Hexagonal Y2Mn12GaGe11 from first principles

The starting structure is that of Ho2Mn12GaGe11 (P6mm), with Ho replaced by Y.

VASP relaxed the atoms and the lattice in PBE, with PBE PAW potentials (Mn_pv, Ga_d, Ge_d, Y_sv), a 520 eV cutoff, Gaussian smearing of 0.1 eV and 6×6×2 k-points along the computed cell's own vectors. The spins are collinear and spin–orbit coupling is left out, so no moment has an orbital part. An atom's moment is the part within a sphere round it, so the atoms' moments needn't add up to the cell's. In a test, such moments on V to Ni lay typically 0.2 to 0.4 μB from measured ordered moments. In a test, a search of spin orders like the one below ended with antiparallel spins for three in four known antiferromagnets, and with parallel ones for seven in eight ferromagnets.

Computing times, on virtual CPUs of a shared server
Method | k-points | Work | Runs | Total CPU time
PBE (VASP) | 6×6×2 | 1 cell of 26 atoms, relaxed | 4 | 36 h
A total includes any relaxation, mostly from another method's geometry, and further runs for band edges, spin states, other properties or references, whose cells and meshes can differ.

The PBE formation energy is against the pure elements, each relaxed by the same method, and has no fitted corrections. In a test on known compounds, such values lay typically 0.05 eV per atom from measured enthalpies, and over 0.18 in one case of ten. It doesn't show whether the crystal is stable against other compounds.

Property | Method and value
Net spin moment of the 26-atom cell | PBE gives 23.02 μB
Formation energy | PBE gives −0.296 eV/atom
Volume | PBE gives 14.57 Å³ per atom

In PBE the state given has parallel spins, and no gap or one of under 0.1 eV. Its spins started with sizes of 4 μB on Mn. The crystal was first relaxed from a start with parallel spins, and two other patterns of signs were then tried at that geometry. The first state is the one given. The nearest other had antiparallel spins that don't cancel, with a net moment of 10.92 μB for this cell, and lay 23 meV per atom of Mn above it. An order that wasn't tried may lie lower. The relaxation kept the symmetry of the atoms and their starting spins. Any distortions of under 0.02 Å were then averaged out.

The crystal is hexagonal, P6mm (No. 183), with a = 5.180 Å, c = 16.298 Å. These and the sites are of the conventional cell, and the computed one has 26 atoms.

Element | Site | Position | Spin moment in PBE (μB)
Mn | 3c | 0, 1/2, 0.1240 | 2.03
Mn | 3c | 0, 1/2, 0.6256 | 2.09
Mn | 3c | 0, 1/2, 0.3749 | 2.10
Mn | 3c | 0, 1/2, 0.8745 | 2.08
Ga | 1a | 0, 0, 0.1737 | −0.09
Ge | 2b | 1/3, 2/3, 0.5001 | −0.11
Ge | 2b | 1/3, 2/3, 0.9999 | −0.11
Ge | 2b | 1/3, 2/3, 0.2484 | −0.11
Ge | 2b | 1/3, 2/3, 0.7502 | −0.11
Ge | 1a | 0, 0, 0.6727 | −0.10
Ge | 1a | 0, 0, 0.3291 | −0.10
Ge | 1a | 0, 0, 0.8285 | −0.10
Y | 1a | 0, 0, 0.0011 | −0.27
Y | 1a | 0, 0, 0.5008 | −0.26